Computed properties of Sc3SnGe (Pm-3m)

Sc3SnGe was built from Mn3SnC (Pm-3m) by replacing Mn by Sc, then replacing C by Ge.

How was it computed?
VASP relaxed the cell in PBEsol, with PBE PAW potentials (Sc_sv, Ge_d, Sn_d), a 520 eV cutoff, Gaussian smearing of 0.1 eV. A copy was also relaxed with the machine-learned potential PET-OMat-S and r2SCAN (GPAW).

Computing times, on virtual CPUs of a shared server
Method | k-points | One run
PBEsol (VASP) | 9×9×9 | not given
r2SCAN (GPAW) | 9×9×9 | 8.7 min on 6 CPUs
PET-OMat-S | n/a | under 1 s on 1 CPU
One run is the wall time to compute the 5-atom cell from scratch, at fixed geometry with those k-points, plus any analysis of its bands, orbitals and charges, which differs between methods.

A machine-learned potential finds that this structure, once disturbed, distorts and gains at least 199 meV per atom. The density of states is a broadened average over interpolated bands, and can be 20% or more from the value at the Fermi level itself.

Where are the atoms?
{"space_group": "Pm-3m (No. 221)", "abc_angstrom": [4.958, 4.958, 4.958], "angles": [90, 90, 90], "sites": [["Ge", "1b", 0.5, 0.5, 0.5], ["Sc", "3c", 0, 0.5, 0.5], ["Sn", "1a", 0, 0, 0]]}

What is known of its stability?
At 0 K, PBEsol finds no imaginary vibration at the zone centre, though PET-OMat-S finds it unstable, with imaginary vibration in a supercell of 40 atoms (down to 78i cm⁻¹).

What does the calculation predict?
Property | PBEsol | PET-OMat-S | r2SCAN
Formation energy (eV/atom) | −0.436 | −0.408 | n/a
Volume per atom (Å³) | 24.38 | 25.35 | 24.99
Bulk modulus (GPa) | 67 | 63 | n/a
Density of states at E_F (states/eV per atom) | 0.57 | n/a | 0.55
Shear modulus (GPa) | 40 | 37 | n/a
Debye temperature from elasticity (K) | 343 | 332 | n/a
Highest phonon at Γ (cm⁻¹) | 402 | 386 | 396

It has no band gap in PBEsol, and the states at the Fermi level are mainly Sc d.